Relaxed structures: Pd

Biaxial strain was applied to pure Pd in the (111) plane. Positive strain is tensile. The atoms and the rest of the lattice relaxed, so that the only stress is the imposed one.

Pd (Fm-3m), relaxed in AM05 (VASP):
{"group": "Fm-3m", "cell": {"a": 3.868}, "sites": [["Pd", "4a", 0, 0, 0]]}

Pd (Fm-3m), -1.5% biaxial strain in the (111) plane, relaxed in r2SCAN (VASP):
{"group": "R-3m", "cell": {"a": 2.726, "c": 6.893}, "sites": [["Pd", "3a", 0, 0, 0]]}

Pd (Fm-3m), -1.5% biaxial strain in the (111) plane, relaxed in LAK (VASP):
{"group": "R-3m", "cell": {"a": 2.807, "c": 7.093}, "sites": [["Pd", "3a", 0, 0, 0]]}

Pd (Fm-3m), -0.75% biaxial strain in the (111) plane, relaxed in r2SCAN (VASP):
{"group": "R-3m", "cell": {"a": 2.747, "c": 6.837}, "sites": [["Pd", "3a", 0, 0, 0]]}

Pd (Fm-3m), -0.75% biaxial strain in the (111) plane, relaxed in PBEsol (ABINIT):
{"group": "R-3m", "cell": {"a": 2.719, "c": 6.762}, "sites": [["Pd", "3a", 0, 0, 0]]}

Pd (Fm-3m), -0.75% biaxial strain in the (111) plane, relaxed in AM05 (VASP):
{"group": "R-3m", "cell": {"a": 2.715, "c": 6.75}, "sites": [["Pd", "3a", 0, 0, 0]]}

Pd (Fm-3m), -0.75% biaxial strain in the (111) plane, relaxed in LAK (VASP):
{"group": "R-3m", "cell": {"a": 2.829, "c": 7.039}, "sites": [["Pd", "3a", 0, 0, 0]]}

Pd (Fm-3m), +0.75% biaxial strain in the (111) plane, relaxed in r2SCAN (VASP):
{"group": "R-3m", "cell": {"a": 2.788, "c": 6.726}, "sites": [["Pd", "3a", 0, 0, 0]]}

Pd (Fm-3m), +0.75% biaxial strain in the (111) plane, relaxed in PBEsol (ABINIT):
{"group": "R-3m", "cell": {"a": 2.76, "c": 6.658}, "sites": [["Pd", "3a", 0, 0, 0]]}

Pd (Fm-3m), +0.75% biaxial strain in the (111) plane, relaxed in AM05 (VASP):
{"group": "R-3m", "cell": {"a": 2.756, "c": 6.652}, "sites": [["Pd", "3a", 0, 0, 0]]}

Pd (Fm-3m), +0.75% biaxial strain in the (111) plane, relaxed in LAK (VASP):
{"group": "R-3m", "cell": {"a": 2.871, "c": 6.925}, "sites": [["Pd", "3a", 0, 0, 0]]}

Pd (Fm-3m), +1.5% biaxial strain in the (111) plane, relaxed in r2SCAN (VASP):
{"group": "R-3m", "cell": {"a": 2.809, "c": 6.673}, "sites": [["Pd", "3a", 0, 0, 0]]}

Pd (Fm-3m), +1.5% biaxial strain in the (111) plane, relaxed in PBEsol (ABINIT):
{"group": "R-3m", "cell": {"a": 2.78, "c": 6.611}, "sites": [["Pd", "3a", 0, 0, 0]]}

Pd (Fm-3m), +1.5% biaxial strain in the (111) plane, relaxed in AM05 (VASP):
{"group": "R-3m", "cell": {"a": 2.776, "c": 6.604}, "sites": [["Pd", "3a", 0, 0, 0]]}

Pd (Fm-3m), +1.5% biaxial strain in the (111) plane, relaxed in LAK (VASP):
{"group": "R-3m", "cell": {"a": 2.893, "c": 6.869}, "sites": [["Pd", "3a", 0, 0, 0]]}

Pd (Fm-3m), +1.5% biaxial strain in the (111) plane, other dimensions held, relaxed in r2SCAN (VASP):
{"group": "R-3m", "cell": {"a": 2.809, "c": 6.779}, "sites": [["Pd", "3a", 0, 0, 0]]}

Pd (Fm-3m), +1.5% biaxial strain in the (111) plane, other dimensions held, relaxed in PBEsol (ABINIT):
{"group": "R-3m", "cell": {"a": 2.78, "c": 6.709}, "sites": [["Pd", "3a", 0, 0, 0]]}

Pd (Fm-3m), +1.5% biaxial strain in the (111) plane, other dimensions held, relaxed in AM05 (VASP):
{"group": "R-3m", "cell": {"a": 2.776, "c": 6.7}, "sites": [["Pd", "3a", 0, 0, 0]]}

Pd (Fm-3m), +1.5% biaxial strain in the (111) plane, other dimensions held, relaxed in LAK (VASP):
{"group": "R-3m", "cell": {"a": 2.893, "c": 6.981}, "sites": [["Pd", "3a", 0, 0, 0]]}
